Relaxed structures: Y6GaAs2

Films of Y6GaAs2 with (10-10) faces were cut to different thicknesses. Each has the bulk's composition, and bare surfaces. Indices refer to the conventional cell of the ordered crystal (P-62m). The in-plane lattice was held at the bulk's, and all atoms relaxed.

Y6GaAs2 (P-62m), relaxed in PBEsol:
{"group": "P-62m", "cell": {"a": 7.825, "c": 4.144}, "sites": [["As", "2d", "1/3", "2/3", 0.5], ["Ga", "1a", 0, 0, 0], ["Y", "3f", 0, 0.4095, 0], ["Y", "3g", 0, 0.739, 0.5]]}

The (10-10) surface of Y6GaAs2 (P-62m), 6.8 Å film, relaxed in r2SCAN:
9
Lattice="7.9122 0 0 0 4.2601 0 0 0 18.5506" pbc="T T F"
Y 1.844 0 6.629
As 0.01 2.13 7.277
Y 5.042 2.13 7.295
Ga 4.356 0 9.275
Y 7.316 0 9.275
Y 2.23 2.13 9.275
As 0.01 2.13 11.274
Y 5.042 2.13 11.256
Y 1.844 0 11.921

The (10-10) surface of Y6GaAs2 (P-62m), 6.8 Å film, relaxed in PBEsol:
9
Lattice="7.8256 0 0 0 4.1435 0 0 0 18.5506" pbc="T T F"
Y 1.838 0 6.632
As 0.019 2.072 7.303
Y 4.985 2.072 7.294
Ga 4.281 0 9.275
Y 7.214 0 9.275
Y 2.209 2.072 9.275
As 0.019 2.072 11.247
Y 4.985 2.072 11.256
Y 1.838 0 11.919

The (10-10) surface of Y6GaAs2 (P-62m), 13.6 Å film, relaxed in r2SCAN:
18
Lattice="7.9122 0 0 0 4.2601 0 0 0 25.327" pbc="T T F"
Y 1.677 0 6.724
Y 4.935 2.13 7.16
As 7.757 2.13 7.453
Ga 4.166 0 9.032
Y 2.147 2.13 9.268
Y 7.27 0 9.456
Y 5.026 2.13 10.912
As 0.139 2.13 11.578
Y 2.489 0 12.051
Y 6.445 0 13.276
As 4.095 2.13 13.749
Y 1.07 2.13 14.415
Y 3.314 0 15.871
Y 6.103 2.13 16.059
Ga 0.209 0 16.295
As 3.801 2.13 17.874
Y 0.978 2.13 18.167
Y 5.633 0 18.603

The (10-10) surface of Y6GaAs2 (P-62m), 13.6 Å film, relaxed in PBEsol:
18
Lattice="7.8256 0 0 0 4.1435 0 0 0 25.327" pbc="T T F"
Y 1.711 0 6.749
Y 4.915 2.072 7.169
As 7.71 2.072 7.474
Ga 4.115 0 9.007
Y 2.113 2.072 9.316
Y 7.186 0 9.456
Y 4.954 2.072 10.898
As 0.111 2.072 11.603
Y 2.401 0 12.098
Y 6.314 0 13.229
As 4.023 2.072 13.724
Y 1.041 2.072 14.429
Y 3.273 0 15.871
Y 6.025 2.072 16.011
Ga 0.202 0 16.32
As 3.797 2.072 17.853
Y 1.002 2.072 18.158
Y 5.624 0 18.578

The (10-10) surface of Y6GaAs2 (P-62m), 20.3 Å film, relaxed in r2SCAN:
27
Lattice="7.9122 0 0 0 4.2601 0 0 0 32.1034" pbc="T T F"
Y 1.625 0 6.716
Y 4.871 2.13 7.115
As 7.699 2.13 7.427
Ga 4.08 0 8.96
Y 2.06 2.13 9.277
Y 7.173 0 9.417
Y 4.932 2.13 10.874
As 0.01 2.13 11.554
Y 2.468 0 11.997
Y 6.399 0 13.268
As 4.132 2.13 13.775
Y 1.21 2.13 14.247
Ga 0.174 0 16.052
Y 3.361 0 16.052
Y 6.002 2.13 16.052
Y 1.21 2.13 17.857
As 4.132 2.13 18.329
Y 6.399 0 18.835
Y 2.468 0 20.107
As 0.01 2.13 20.549
Y 4.932 2.13 21.23
Y 7.173 0 22.686
Y 2.06 2.13 22.827
Ga 4.08 0 23.143
As 7.699 2.13 24.676
Y 4.871 2.13 24.989
Y 1.625 0 25.387

The (10-10) surface of Y6GaAs2 (P-62m), 20.3 Å film, relaxed in PBEsol:
27
Lattice="7.8256 0 0 0 4.1435 0 0 0 32.1034" pbc="T T F"
Y 1.656 0 6.77
Y 4.851 2.072 7.166
As 7.653 2.072 7.486
Ga 4.028 0 8.986
Y 2.026 2.072 9.358
Y 7.095 0 9.45
Y 4.87 2.072 10.905
As 7.825 2.072 11.6
Y 2.392 0 12.091
Y 6.295 0 13.255
As 4.078 2.072 13.783
Y 1.182 2.072 14.282
Ga 0.162 0 16.052
Y 3.376 0 16.052
Y 5.942 2.072 16.052
Y 1.182 2.072 17.821
As 4.078 2.072 18.32
Y 6.295 0 18.848
Y 2.392 0 20.013
As 7.825 2.072 20.504
Y 4.87 2.072 21.198
Y 7.095 0 22.653
Y 2.026 2.072 22.746
Ga 4.028 0 23.117
As 7.653 2.072 24.618
Y 4.851 2.072 24.938
Y 1.656 0 25.334
